Computed properties of AgGaClBr3 (P1)

This crystal was built from CuGaClBr3 (P1) by replacing Cu by Ag.

VASP relaxed the cell in PBEsol, with PBE PAW potentials (Cl, Ga_d, Br, Ag), a 500 eV cutoff, Gaussian smearing of 0.02 eV. That geometry also served for the hybrid HSE06 (VASP). A copy was also relaxed with the machine-learned potential PET-OMAD-S.

Computing times, on virtual CPUs of a shared AMD EPYC server
Method | k-points | One run
PBEsol (VASP) | 5×5×5 | 3.9 min on 1 CPU
r2SCAN (VASP) | 5×5×5 | 3.8 min on 8 CPUs
HSE06 (VASP) | 3×3×3 | 2.5 min on 16 CPUs
PET-OMAD-S | n/a | under 1 s on 1 CPU
One run is the wall time to compute the 6-atom cell from scratch, at fixed geometry with those k-points, plus any analysis of its bands, orbitals and charges, which differs between methods. Semilocal runs correct the energies, forces and stresses of HSE06 (VASP) for a coarse k-mesh, and a single run's time leaves them out.

The formation energy's elemental references include the Br2 molecule. The HSE06 k-mesh is coarse, which can put its gap about 0.05 eV off.

The crystal is triclinic (P1). Its primitive cell in JSON:
{"lattice_angstrom": [[5.9134, 0.0539, -0.0221], [0.0446, 6.0026, 0.0184], [-2.8796, -2.9909, 5.2802]], "species": ["Cl", "Ag", "Ga", "Br", "Br", "Br"], "fractional": [[0.1669, 0.6574, 0.7529], [0.9975, 0.0128, 0.0103], [0.2473, 0.7535, 0.5069], [0.3809, 0.4138, 0.2674], [0.5736, 0.1233, 0.7447], [0.8691, 0.8281, 0.2473]]}

Ga has 3 Br at 2.34 to 2.35 and 1 Cl at 2.20 Å; Ag has 3 Br at 2.64 to 2.65 and 1 Cl at 2.59 Å.

At 0 K, PBEsol finds no imaginary vibration at the zone centre.

Band gap (eV): PBEsol gives 2.74, HSE06 gives 4.20
Formation energy (eV/atom): PBEsol gives −0.837, PET-OMAD-S gives −0.819
Volume per atom (Å³): PBEsol gives 31.23, PET-OMAD-S gives 31.50
Mean static permittivity: PBEsol gives 5.6
Bulk modulus (GPa): PBEsol gives 7, PET-OMAD-S gives 6
Harmonic-mean electron mass (m_e): PBEsol gives 0.404, HSE06 gives 0.418

In PBEsol the gap is nearly direct; the valence edge is mainly Br p and Ag d.